Relaxed structures: AuCuSn2

Biaxial strain was applied to AuCuSn2 in the (0001) plane. Positive strain is tensile. Indices refer to the conventional cell of the ordered crystal (P3m1). The atoms and the rest of the lattice relaxed, so that the only stress is the imposed one.

AuCuSn2 (P3m1), relaxed in optB88-vdW (SIESTA):
{"group": "P3m1", "cell": {"a": 4.326, "c": 16.093}, "sites": [["Au", "1a", 0, 0, 0.0098], ["Au", "1a", 0, 0, 0.4957], ["Au", "1a", 0, 0, 0.8276], ["Cu", "1a", 0, 0, 0.1757], ["Cu", "1a", 0, 0, 0.3292], ["Cu", "1a", 0, 0, 0.662], ["Sn", "1b", "1/3", "2/3", 0.0996], ["Sn", "1b", "1/3", "2/3", 0.4052], ["Sn", "1b", "1/3", "2/3", 0.738], ["Sn", "1c", "2/3", "1/3", 0.2523], ["Sn", "1c", "2/3", "1/3", 0.5862], ["Sn", "1c", "2/3", "1/3", 0.9187]]}

AuCuSn2 (P3m1), -1.2% biaxial strain in the (0001) plane, relaxed in r2SCAN (VASP):
{"group": "P3m1", "cell": {"a": 4.205, "c": 16.0}, "sites": [["Au", "1a", 0, 0, 0.0096], ["Au", "1a", 0, 0, 0.4958], ["Au", "1a", 0, 0, 0.8277], ["Cu", "1a", 0, 0, 0.1754], ["Cu", "1a", 0, 0, 0.3294], ["Cu", "1a", 0, 0, 0.6621], ["Sn", "1b", "1/3", "2/3", 0.0996], ["Sn", "1b", "1/3", "2/3", 0.4048], ["Sn", "1b", "1/3", "2/3", 0.7377], ["Sn", "1c", "2/3", "1/3", 0.2524], ["Sn", "1c", "2/3", "1/3", 0.5867], ["Sn", "1c", "2/3", "1/3", 0.9188]]}

AuCuSn2 (P3m1), -1.2% biaxial strain in the (0001) plane, relaxed in PBEsol (GPAW):
{"group": "P3m1", "cell": {"a": 4.176, "c": 15.924}, "sites": [["Au", "1a", 0, 0, 0.0095], ["Au", "1a", 0, 0, 0.4957], ["Au", "1a", 0, 0, 0.8279], ["Cu", "1a", 0, 0, 0.1754], ["Cu", "1a", 0, 0, 0.3293], ["Cu", "1a", 0, 0, 0.6621], ["Sn", "1b", "1/3", "2/3", 0.0996], ["Sn", "1b", "1/3", "2/3", 0.4048], ["Sn", "1b", "1/3", "2/3", 0.7378], ["Sn", "1c", "2/3", "1/3", 0.2524], ["Sn", "1c", "2/3", "1/3", 0.5865], ["Sn", "1c", "2/3", "1/3", 0.9189]]}

AuCuSn2 (P3m1), -1.2% biaxial strain in the (0001) plane, relaxed in PBE (VASP):
{"group": "P3m1", "cell": {"a": 4.255, "c": 16.156}, "sites": [["Au", "1a", 0, 0, 0.0095], ["Au", "1a", 0, 0, 0.4958], ["Au", "1a", 0, 0, 0.8278], ["Cu", "1a", 0, 0, 0.1754], ["Cu", "1a", 0, 0, 0.3294], ["Cu", "1a", 0, 0, 0.6622], ["Sn", "1b", "1/3", "2/3", 0.0992], ["Sn", "1b", "1/3", "2/3", 0.4052], ["Sn", "1b", "1/3", "2/3", 0.7381], ["Sn", "1c", "2/3", "1/3", 0.2522], ["Sn", "1c", "2/3", "1/3", 0.5864], ["Sn", "1c", "2/3", "1/3", 0.9188]]}

AuCuSn2 (P3m1), -1.2% biaxial strain in the (0001) plane, relaxed in optB88-vdW (SIESTA):
{"group": "P3m1", "cell": {"a": 4.274, "c": 16.242}, "sites": [["Au", "1a", 0, 0, 0.0099], ["Au", "1a", 0, 0, 0.4956], ["Au", "1a", 0, 0, 0.8275], ["Cu", "1a", 0, 0, 0.1759], ["Cu", "1a", 0, 0, 0.3291], ["Cu", "1a", 0, 0, 0.662], ["Sn", "1b", "1/3", "2/3", 0.1001], ["Sn", "1b", "1/3", "2/3", 0.4048], ["Sn", "1b", "1/3", "2/3", 0.7374], ["Sn", "1c", "2/3", "1/3", 0.2523], ["Sn", "1c", "2/3", "1/3", 0.5864], ["Sn", "1c", "2/3", "1/3", 0.9187]]}

AuCuSn2 (P3m1), -2.4% biaxial strain in the (0001) plane, relaxed in r2SCAN (VASP):
{"group": "P3m1", "cell": {"a": 4.154, "c": 16.155}, "sites": [["Au", "1a", 0, 0, 0.01], ["Au", "1a", 0, 0, 0.4954], ["Au", "1a", 0, 0, 0.8276], ["Cu", "1a", 0, 0, 0.1758], ["Cu", "1a", 0, 0, 0.3292], ["Cu", "1a", 0, 0, 0.6619], ["Sn", "1b", "1/3", "2/3", 0.1005], ["Sn", "1b", "1/3", "2/3", 0.4042], ["Sn", "1b", "1/3", "2/3", 0.737], ["Sn", "1c", "2/3", "1/3", 0.2526], ["Sn", "1c", "2/3", "1/3", 0.5866], ["Sn", "1c", "2/3", "1/3", 0.919]]}

AuCuSn2 (P3m1), -2.4% biaxial strain in the (0001) plane, relaxed in PBEsol (GPAW):
{"group": "P3m1", "cell": {"a": 4.125, "c": 16.081}, "sites": [["Au", "1a", 0, 0, 0.0099], ["Au", "1a", 0, 0, 0.4954], ["Au", "1a", 0, 0, 0.8278], ["Cu", "1a", 0, 0, 0.1757], ["Cu", "1a", 0, 0, 0.3291], ["Cu", "1a", 0, 0, 0.6619], ["Sn", "1b", "1/3", "2/3", 0.1005], ["Sn", "1b", "1/3", "2/3", 0.4042], ["Sn", "1b", "1/3", "2/3", 0.7372], ["Sn", "1c", "2/3", "1/3", 0.2526], ["Sn", "1c", "2/3", "1/3", 0.5864], ["Sn", "1c", "2/3", "1/3", 0.9192]]}

AuCuSn2 (P3m1), -2.4% biaxial strain in the (0001) plane, relaxed in PBE (VASP):
{"group": "P3m1", "cell": {"a": 4.203, "c": 16.316}, "sites": [["Au", "1a", 0, 0, 0.0099], ["Au", "1a", 0, 0, 0.4955], ["Au", "1a", 0, 0, 0.8276], ["Cu", "1a", 0, 0, 0.1757], ["Cu", "1a", 0, 0, 0.3292], ["Cu", "1a", 0, 0, 0.6619], ["Sn", "1b", "1/3", "2/3", 0.1001], ["Sn", "1b", "1/3", "2/3", 0.4046], ["Sn", "1b", "1/3", "2/3", 0.7375], ["Sn", "1c", "2/3", "1/3", 0.2524], ["Sn", "1c", "2/3", "1/3", 0.5864], ["Sn", "1c", "2/3", "1/3", 0.919]]}

AuCuSn2 (P3m1), -2.4% biaxial strain in the (0001) plane, relaxed in optB88-vdW (SIESTA):
{"group": "P3m1", "cell": {"a": 4.222, "c": 16.41}, "sites": [["Au", "1a", 0, 0, 0.0104], ["Au", "1a", 0, 0, 0.4954], ["Au", "1a", 0, 0, 0.8274], ["Cu", "1a", 0, 0, 0.1762], ["Cu", "1a", 0, 0, 0.3289], ["Cu", "1a", 0, 0, 0.6618], ["Sn", "1b", "1/3", "2/3", 0.101], ["Sn", "1b", "1/3", "2/3", 0.4042], ["Sn", "1b", "1/3", "2/3", 0.7367], ["Sn", "1c", "2/3", "1/3", 0.2525], ["Sn", "1c", "2/3", "1/3", 0.5866], ["Sn", "1c", "2/3", "1/3", 0.919]]}

AuCuSn2 (P3m1), -3.6% biaxial strain in the (0001) plane, relaxed in r2SCAN (VASP):
{"group": "P3m1", "cell": {"a": 4.103, "c": 16.357}, "sites": [["Au", "1a", 0, 0, 0.0107], ["Au", "1a", 0, 0, 0.495], ["Au", "1a", 0, 0, 0.8275], ["Cu", "1a", 0, 0, 0.1763], ["Cu", "1a", 0, 0, 0.3291], ["Cu", "1a", 0, 0, 0.6614], ["Sn", "1b", "1/3", "2/3", 0.1015], ["Sn", "1b", "1/3", "2/3", 0.4035], ["Sn", "1b", "1/3", "2/3", 0.7363], ["Sn", "1c", "2/3", "1/3", 0.2528], ["Sn", "1c", "2/3", "1/3", 0.5865], ["Sn", "1c", "2/3", "1/3", 0.9194]]}

AuCuSn2 (P3m1), -3.6% biaxial strain in the (0001) plane, relaxed in PBEsol (GPAW):
{"group": "P3m1", "cell": {"a": 4.075, "c": 16.288}, "sites": [["Au", "1a", 0, 0, 0.0105], ["Au", "1a", 0, 0, 0.495], ["Au", "1a", 0, 0, 0.8277], ["Cu", "1a", 0, 0, 0.1762], ["Cu", "1a", 0, 0, 0.3291], ["Cu", "1a", 0, 0, 0.6615], ["Sn", "1b", "1/3", "2/3", 0.1015], ["Sn", "1b", "1/3", "2/3", 0.4035], ["Sn", "1b", "1/3", "2/3", 0.7365], ["Sn", "1c", "2/3", "1/3", 0.2528], ["Sn", "1c", "2/3", "1/3", 0.5863], ["Sn", "1c", "2/3", "1/3", 0.9195]]}

AuCuSn2 (P3m1), -3.6% biaxial strain in the (0001) plane, relaxed in PBE (VASP):
{"group": "P3m1", "cell": {"a": 4.152, "c": 16.544}, "sites": [["Au", "1a", 0, 0, 0.0107], ["Au", "1a", 0, 0, 0.4951], ["Au", "1a", 0, 0, 0.8274], ["Cu", "1a", 0, 0, 0.1764], ["Cu", "1a", 0, 0, 0.3291], ["Cu", "1a", 0, 0, 0.6614], ["Sn", "1b", "1/3", "2/3", 0.1012], ["Sn", "1b", "1/3", "2/3", 0.4039], ["Sn", "1b", "1/3", "2/3", 0.7367], ["Sn", "1c", "2/3", "1/3", 0.2528], ["Sn", "1c", "2/3", "1/3", 0.586], ["Sn", "1c", "2/3", "1/3", 0.9194]]}

AuCuSn2 (P3m1), -3.6% biaxial strain in the (0001) plane, relaxed in optB88-vdW (SIESTA):
{"group": "P3m1", "cell": {"a": 4.17, "c": 16.652}, "sites": [["Au", "1a", 0, 0, 0.0111], ["Au", "1a", 0, 0, 0.495], ["Au", "1a", 0, 0, 0.8267], ["Cu", "1a", 0, 0, 0.1772], ["Cu", "1a", 0, 0, 0.3292], ["Cu", "1a", 0, 0, 0.6609], ["Sn", "1b", "1/3", "2/3", 0.1023], ["Sn", "1b", "1/3", "2/3", 0.4035], ["Sn", "1b", "1/3", "2/3", 0.7356], ["Sn", "1c", "2/3", "1/3", 0.2531], ["Sn", "1c", "2/3", "1/3", 0.5861], ["Sn", "1c", "2/3", "1/3", 0.9192]]}

AuCuSn2 (P3m1), -3.6% biaxial strain in the (0001) plane, other dimensions held, relaxed in r2SCAN (VASP):
{"group": "P3m1", "cell": {"a": 4.103, "c": 15.87}, "sites": [["Au", "1a", 0, 0, 0.0098], ["Au", "1a", 0, 0, 0.4955], ["Au", "1a", 0, 0, 0.8279], ["Cu", "1a", 0, 0, 0.1756], ["Cu", "1a", 0, 0, 0.3293], ["Cu", "1a", 0, 0, 0.662], ["Sn", "1b", "1/3", "2/3", 0.1009], ["Sn", "1b", "1/3", "2/3", 0.4039], ["Sn", "1b", "1/3", "2/3", 0.7367], ["Sn", "1c", "2/3", "1/3", 0.2526], ["Sn", "1c", "2/3", "1/3", 0.5869], ["Sn", "1c", "2/3", "1/3", 0.9191]]}

AuCuSn2 (P3m1), -3.6% biaxial strain in the (0001) plane, other dimensions held, relaxed in PBEsol (GPAW):
{"group": "P3m1", "cell": {"a": 4.075, "c": 15.794}, "sites": [["Au", "1a", 0, 0, 0.0097], ["Au", "1a", 0, 0, 0.4955], ["Au", "1a", 0, 0, 0.828], ["Cu", "1a", 0, 0, 0.1756], ["Cu", "1a", 0, 0, 0.3291], ["Cu", "1a", 0, 0, 0.662], ["Sn", "1b", "1/3", "2/3", 0.1009], ["Sn", "1b", "1/3", "2/3", 0.4039], ["Sn", "1b", "1/3", "2/3", 0.7369], ["Sn", "1c", "2/3", "1/3", 0.2526], ["Sn", "1c", "2/3", "1/3", 0.5867], ["Sn", "1c", "2/3", "1/3", 0.9191]]}

AuCuSn2 (P3m1), -3.6% biaxial strain in the (0001) plane, other dimensions held, relaxed in PBE (VASP):
{"group": "P3m1", "cell": {"a": 4.152, "c": 16.025}, "sites": [["Au", "1a", 0, 0, 0.0097], ["Au", "1a", 0, 0, 0.4956], ["Au", "1a", 0, 0, 0.8279], ["Cu", "1a", 0, 0, 0.1755], ["Cu", "1a", 0, 0, 0.3293], ["Cu", "1a", 0, 0, 0.662], ["Sn", "1b", "1/3", "2/3", 0.1003], ["Sn", "1b", "1/3", "2/3", 0.4043], ["Sn", "1b", "1/3", "2/3", 0.7373], ["Sn", "1c", "2/3", "1/3", 0.2525], ["Sn", "1c", "2/3", "1/3", 0.5866], ["Sn", "1c", "2/3", "1/3", 0.919]]}

AuCuSn2 (P3m1), -3.6% biaxial strain in the (0001) plane, other dimensions held, relaxed in optB88-vdW (SIESTA):
{"group": "P3m1", "cell": {"a": 4.17, "c": 16.094}, "sites": [["Au", "1a", 0, 0, 0.0102], ["Au", "1a", 0, 0, 0.4953], ["Au", "1a", 0, 0, 0.8275], ["Cu", "1a", 0, 0, 0.1761], ["Cu", "1a", 0, 0, 0.3291], ["Cu", "1a", 0, 0, 0.6617], ["Sn", "1b", "1/3", "2/3", 0.1012], ["Sn", "1b", "1/3", "2/3", 0.4039], ["Sn", "1b", "1/3", "2/3", 0.7364], ["Sn", "1c", "2/3", "1/3", 0.2526], ["Sn", "1c", "2/3", "1/3", 0.5868], ["Sn", "1c", "2/3", "1/3", 0.919]]}
